Relaxed structures: PtOTe

In PtOTe, every Te atom was replaced by S or Se. Each began in the structure of PtOTe, and the atoms and the lattice relaxed within its symmetry.

PtOS (P3m1), relaxed in rVV10:
{"group": "P3m1", "cell": {"a": 3.413, "c": 4.406}, "sites": [["O", "1a", 0, 0, 0.7551], ["Pt", "1b", "1/3", "2/3", 0.9841], ["S", "1c", "2/3", "1/3", 0.2607]]}

PtOSe (P3m1), relaxed in rVV10:
{"group": "P3m1", "cell": {"a": 3.519, "c": 4.413}, "sites": [["O", "1a", 0, 0, 0.7455], ["Pt", "1b", "1/3", "2/3", 0.9751], ["Se", "1c", "2/3", "1/3", 0.2794]]}

PtOSe (P3m1), held on the lattice of PtOTe, relaxed in rVV10:
{"group": "P3m1", "cell": {"a": 3.712, "c": 4.368}, "sites": [["O", "1a", 0, 0, 0.7656], ["Pt", "1b", "1/3", "2/3", 0.9753], ["Se", "1c", "2/3", "1/3", 0.2591]]}
